Relaxed structures: ZrReSe4

One point defect at a time was put into ZrReSe4: Re vacancy; Zr-on-Re antisite; Se interstitial. The perfect cell has 36 atoms. Its lattice was held, and the atoms relaxed.

ZrReSe4 (P-1), relaxed in r2SCAN+D3(BJ):
{"group": "P-1", "cell": {"a": 6.696, "b": 6.947, "c": 7.013, "alpha": 119.69, "beta": 105.03, "gamma": 90.0}, "sites": [["Re", "2i", 0.5, 0.3011, 0.0002], ["Se", "2i", 0.2176, 0.3751, 0.7504], ["Se", "2i", 0.2406, 0.367, 0.2306], ["Se", "2i", 0.2407, 0.8635, 0.2304], ["Se", "2i", 0.2819, 0.891, 0.7819], ["Zr", "2i", 0.4948, 0.2591, 0.5181]]}

ZrReSe4 (P-1), relaxed in rVV10:
{"group": "P-1", "cell": {"a": 6.755, "b": 7.052, "c": 7.105, "alpha": 119.75, "beta": 105.14, "gamma": 90.0}, "sites": [["Re", "2i", 0.4998, 0.3019, 0.0003], ["Se", "2i", 0.2116, 0.3747, 0.7492], ["Se", "2i", 0.2376, 0.3654, 0.2305], ["Se", "2i", 0.2379, 0.8651, 0.2305], ["Se", "2i", 0.2804, 0.8893, 0.7787], ["Zr", "2i", 0.4944, 0.2621, 0.5241]]}

A neutral Re vacancy in ZrReSe4 (P-1), 36-atom cell, relaxed in r2SCAN+D3(BJ):
35
Lattice="5.2208 -1.1144 6.416 -5.238 4.9127 6.444 -5.3586 -7.1554 6.2008" pbc="T T T"
Se -1.624 -3.126 4.83
Se 0.04 -0.358 4.777
Se -3.387 -0.024 4.803
Se -1.874 -5.077 7.729
Se -5.167 0.85 7.706
Se -5.489 -5.256 7.786
Se -0.039 -2.208 7.914
Se -1.812 0.789 7.923
Se -3.553 3.742 7.914
Se 3.665 -2.314 8.014
Se -3.383 -2.027 8.024
Se 1.686 1.08 8.043
Zr -5.294 -3.222 9.347
Zr -3.747 -6.306 9.41
Re -0.327 -5.77 9.456
Re -1.674 -3.374 9.501
Zr -6.84 -0.118 9.463
Zr 1.856 -3.149 9.594
Re -3.718 0.086 9.551
Re -5.042 2.481 9.582
Zr -1.868 2.714 9.633
Zr -0.038 -0.297 9.673
Se -8.985 -1.115 10.83
Se -1.786 -7.153 11.008
Se -7.254 -4.098 11.028
Se -3.555 -4.226 11.064
Se -2.007 -1.277 11.051
Se -5.218 -1.191 11.173
Se -0.14 -4.161 11.257
Se -0.02 1.829 11.344
Se -3.537 1.726 11.398
Se -1.974 -3.293 14.27
Se -3.671 -0.272 14.346
Se -5.347 -3.077 14.49
Re -3.709 -4.496 15.963

A neutral Re vacancy in ZrReSe4 (P-1), 36-atom cell, relaxed in rVV10:
35
Lattice="5.2864 -1.1379 6.4652 -5.3159 4.9879 6.4983 -5.4245 -7.2541 6.2561" pbc="T T T"
Se 0.024 -0.352 4.834
Se -3.409 -0.018 4.834
Se -1.662 -3.168 4.879
Se -5.232 0.875 7.736
Se -1.91 -5.154 7.769
Se -5.578 -5.349 7.865
Se -0.046 -2.231 7.945
Se -1.835 0.804 7.96
Se -3.603 3.821 7.964
Se 3.697 -2.344 8.071
Se -3.433 -2.061 8.069
Se 1.71 1.08 8.086
Zr -5.362 -3.263 9.428
Zr -3.777 -6.385 9.513
Re -0.327 -5.85 9.534
Zr -6.913 -0.101 9.535
Re -1.685 -3.425 9.581
Re -3.771 0.097 9.628
Zr 1.838 -3.217 9.668
Zr -0.042 -0.307 9.744
Re -5.117 2.534 9.659
Zr -1.914 2.741 9.708
Se -9.09 -1.124 10.934
Se -1.803 -7.269 11.122
Se -7.346 -4.163 11.142
Se -3.607 -4.278 11.186
Se -2.027 -1.293 11.163
Se -5.294 -1.205 11.288
Se -0.136 -4.229 11.388
Se -3.594 1.762 11.519
Se -0.046 1.846 11.456
Se -1.997 -3.339 14.378
Se -3.721 -0.282 14.439
Se -5.43 -3.127 14.594
Re -3.772 -4.577 16.104

A neutral Zr-on-Re antisite in ZrReSe4 (P-1), 36-atom cell, relaxed in r2SCAN+D3(BJ):
36
Lattice="5.2208 -1.1144 6.416 -5.238 4.9127 6.444 -5.3586 -7.1554 6.2008" pbc="T T T"
Zr -1.703 0.834 3.236
Se -1.682 -3.063 4.738
Se 0.116 -0.256 4.742
Se -3.583 -0.118 4.823
Se -1.807 -5.077 7.61
Se -5.166 0.884 7.712
Se -5.317 -5.159 7.804
Se -0.12 -2.228 7.826
Se -1.871 0.875 7.898
Se 3.545 -2.323 8.05
Se -3.364 -2.042 8.013
Se 1.66 0.984 8.024
Se -3.57 3.81 7.995
Zr -3.412 -6.069 9.413
Re -0.326 -5.817 9.447
Zr -6.896 -0.057 9.42
Re -1.661 -3.45 9.496
Zr -5.222 -3.077 9.475
Re -3.716 0.077 9.55
Zr 1.48 -3.316 9.592
Zr -0.225 -0.278 9.569
Re -5.024 2.494 9.593
Zr -1.809 2.841 9.652
Se -9.007 -1.156 10.831
Se -1.747 -7.152 11.118
Se -7.187 -4.123 11.057
Se -2.028 -1.322 11.06
Se -3.496 -4.185 11.18
Se -5.278 -1.104 11.205
Se 0.012 1.773 11.311
Se -0.191 -4.237 11.357
Se -3.519 1.741 11.369
Se -1.912 -3.34 14.319
Se -3.695 -0.294 14.254
Se -5.297 -3.086 14.421
Re -3.744 -4.41 15.936

A neutral Se interstitial in ZrReSe4 (P-1), 36-atom cell, relaxed in r2SCAN+D3(BJ):
37
Lattice="5.2208 -1.1144 6.416 -5.238 4.9127 6.444 -5.3586 -7.1554 6.2008" pbc="T T T"
Re -2.014 1.224 3.268
Se -0.156 -0.161 4.605
Se -1.745 -3.075 4.863
Se -3.449 -0.063 4.92
Se -4.343 -4.224 7.406
Se -5.906 -6.072 7.472
Se -1.628 -5.138 7.735
Se -5.237 0.854 7.791
Se -0.016 -2.212 7.875
Se 1.644 0.874 7.865
Se -3.584 3.674 8.007
Se -1.892 0.775 8.055
Se -3.289 -1.93 8.157
Se 3.475 -2.277 8.281
Zr -3.743 -6.112 9.25
Re -0.311 -5.956 9.548
Re -1.573 -3.347 9.494
Zr -5.628 -3.283 9.558
Zr 0.055 -0.214 9.642
Zr -6.908 -0.081 9.559
Zr 1.403 -3.368 9.741
Re -3.838 0.076 9.684
Re -5.135 2.484 9.653
Zr -1.806 2.811 9.691
Se -8.96 -1.301 10.889
Se -1.983 -7.105 10.998
Se -3.547 -4.188 10.997
Se -1.983 -1.27 11.034
Se -7.214 -4.303 11.331
Se -5.273 -1.241 11.264
Se -0.333 -4.259 11.397
Se -3.585 1.778 11.433
Se 0.041 1.816 11.354
Se -1.997 -3.331 14.273
Se -3.627 -0.3 14.373
Se -5.235 -3.218 14.493
Re -3.515 -4.674 15.907

A neutral Se interstitial in ZrReSe4 (P-1), 36-atom cell, relaxed in rVV10:
37
Lattice="5.2864 -1.1379 6.4652 -5.3159 4.9879 6.4983 -5.4245 -7.2541 6.2561" pbc="T T T"
Re -2.029 1.241 3.288
Se -0.155 -0.165 4.666
Se -1.781 -3.118 4.92
Se -3.492 -0.069 4.975
Se -4.403 -4.316 7.44
Se -5.971 -6.191 7.503
Se -1.65 -5.219 7.773
Se -5.311 0.867 7.842
Se -0.025 -2.232 7.913
Se 1.67 0.89 7.889
Se -3.638 3.739 8.049
Se -1.898 0.799 8.09
Se -3.347 -1.933 8.22
Se 3.497 -2.351 8.345
Zr -3.781 -6.194 9.347
Re -0.305 -6.022 9.629
Re -1.6 -3.386 9.569
Zr -5.696 -3.325 9.619
Zr -7.013 -0.072 9.648
Zr 0.08 -0.204 9.713
Re -5.198 2.523 9.742
Zr 1.397 -3.423 9.812
Re -3.883 0.095 9.769
Zr -1.911 2.802 9.795
Se -9.074 -1.314 11.006
Se -1.999 -7.217 11.096
Se -3.609 -4.238 11.117
Se -1.996 -1.271 11.141
Se -7.287 -4.356 11.445
Se -5.347 -1.257 11.37
Se -0.355 -4.3 11.517
Se 0.034 1.841 11.457
Se -3.653 1.801 11.595
Se -2.025 -3.363 14.367
Se -3.676 -0.306 14.463
Se -5.338 -3.276 14.629
Re -3.551 -4.743 16.034
